Hexagonal Fe2GaSi from first principles

This crystal was modelled from Fe2GeSi (P-6m2; itself made from FeGe by substitution) by replacing Ge by Ga.

The geometry is from PBEsol (420 eV cutoff) under symmetry constraints. Values from the machine-learned potential MACE-MPA-0 follow a separate relaxation.

Computing times, on virtual CPUs of a shared Intel Xeon (Granite Rapids) server
Method | k-points | One run
PBEsol | 8×8×5 | 2.8 min on 2 CPUs
MACE-MPA-0 | n/a | under 1 s on 1 CPU
One run is the wall time to compute the 12-atom cell from scratch, at fixed geometry with those k-points, plus any analysis of its bands, orbitals and charges, which differs between methods.

The density of states is a broadened average over interpolated bands, and can be 20% or more from the value at the Fermi level itself. Bulk Fe2GaSi was computed with parallel spins. At its relaxed geometry under PBEsol, the lower of two antiparallel starts ends within 15 meV per magnetic atom, so the true order is left open.

data_Fe2GaSi
_symmetry_space_group_name_H-M 'P-6m2'
_symmetry_Int_Tables_number 187
_cell_length_a 4.897
_cell_length_b 4.897
_cell_length_c 7.713
_cell_angle_alpha 90
_cell_angle_beta 90
_cell_angle_gamma 120
loop_
_atom_site_label
_atom_site_fract_x
_atom_site_fract_y
_atom_site_fract_z
Si1 0.3333 0.6667 0
Si2 0.6667 0.3333 0
Si3 0.6667 0.3333 0.5
Fe1 0.5016 0.0032 0.2448
Ga1 0 0 0.2503
Ga2 0.3333 0.6667 0.5

Property | PBEsol | MACE-MPA-0
Formation energy (eV/atom) | −0.334 | −0.244
Spin moment per atom (μB) | 0.74 | n/a
Volume per atom (Å³) | 13.35 | 14.01
Bulk modulus (GPa) | n/a | 137
Density of states within 0.4 eV of E_F (states/eV per atom) | 0.54 | n/a

It has no band gap in PBEsol, and the states at the Fermi level are mainly Fe d.

At 0 K, MACE-MPA-0 finds no imaginary vibration in a supercell of 48 atoms.